Orthorhombic Ni2AgIr4 from first principles

Ni2AgIr4 was derived from Ni2AgCu4 (Imm2; itself made from Cu by substitution) by replacing Cu by Ir.

Structure relaxed by r2SCAN in the program VASP. Relaxed separately: the machine-learned potential PET-OMat-S and vdW-DF3-opt2 (Quantum ESPRESSO).

Computing times, on virtual CPUs of a shared Intel Xeon server
Method | k-points | One run
r2SCAN (VASP) | 13×13×13 | not given
vdW-DF3-opt2 (Quantum ESPRESSO) | 13×13×13 | 6.9 min on 16 CPUs
PET-OMat-S | n/a | under 1 s on 1 CPU
One run is the wall time to compute the 7-atom cell from scratch, at fixed geometry with those k-points, plus any analysis of its bands, orbitals and charges, which differs between methods.

The properties listed below are for a state with no moment on Ni. vdW-DF3-opt2 is a nonlocal van der Waals functional of the third generation, whose exchange and kernel were fitted together to molecular dimers. The density of states is a broadened average over interpolated bands, and can be 20% or more from the value at the Fermi level itself.

The crystal is orthorhombic (Imm2). Its primitive cell in extended XYZ format, in Å:
7
Lattice="-2.709 0 0 0 3.7328 0 1.3545 -1.8664 -9.5218" pbc="T T T"
Ni 0 0 -2.764
Ni -1.354 1.866 -6.635
Ir 0 0 -0.199
Ir -1.354 1.866 -1.456
Ir -1.354 1.866 -4.075
Ir 0 0 -5.354
Ag 0 0 -8.082

Method | Formation energy (eV/atom) | Volume per atom (Å³) | Bulk modulus (GPa) | Density of states at E_F (states/eV per atom)
r2SCAN | 0.148 | 13.76 | n/a | 1.12
PET-OMat-S | 0.123 | 14.00 | 220 | n/a
vdW-DF3-opt2 | n/a | 13.74 | n/a | 1.21

It has no band gap in r2SCAN, and the states at the Fermi level are mainly Ir d and Ni d.

At 0 K, PET-OMat-S finds no imaginary vibration in a supercell of 56 atoms. In r2SCAN it is unstable against its elements.